Crystal record: Fe4Co2PtNi (Amm2)

The starting structure is that of CoFe (Pm-3m), with 1/4 of the Co replaced by Pt and 1/4 of the Co replaced by Ni in one ordered arrangement.

Method
VASP relaxed the cell in PBEsol, with PBE PAW potentials (Fe, Co, Ni, Pt), a 450 eV cutoff, Gaussian smearing of 0.1 eV. That geometry also served for LAK (VASP). A copy was also relaxed with the machine-learned potential PET-OMat-S.

Computing times, on virtual CPUs of a shared server
Method | k-points | One run
PBEsol (VASP) | 14×8×8 | 3.1 min on 8 CPUs
LAK (VASP) | 14×8×8 | 11 min on 16 CPUs
PET-OMat-S | n/a | under 1 s on 1 CPU
One run is the wall time to compute the 8-atom cell from scratch, at fixed geometry with those k-points, plus any analysis of its bands, orbitals and charges, which differs between methods.

The spins were started parallel, and another order may lie lower.

Properties
Formation energy (eV/atom): PBEsol gives −0.008, PET-OMat-S gives −0.039
Spin moment per atom (μB): PBEsol gives 1.89, LAK gives 2.09
Volume per atom (Å³): PBEsol gives 11.56, PET-OMat-S gives 12.09
Bulk modulus (GPa): PET-OMat-S gives 181

It has no band gap in PBEsol.

Stability
At 0 K, PET-OMat-S finds no imaginary vibration in a supercell of 16 atoms.

Structure
The crystal is orthorhombic (Amm2). Its primitive cell in JSON:
{"lattice_angstrom": [[2.7059, 0.0, 0.0], [0.0, 6.0625, -2.8177], [0.0, 6.0625, 2.8177]], "species": ["Fe", "Fe", "Fe", "Fe", "Co", "Co", "Ni", "Pt"], "fractional": [[0.0, 0.5281, 0.9834], [0.0, 0.7036, 0.2826], [0.0, 0.9834, 0.5281], [0.0, 0.2826, 0.7036], [0.5, 0.3576, 0.3576], [0.5, 0.6312, 0.6312], [0.5, 0.8925, 0.8925], [0.5, 0.1209, 0.1209]]}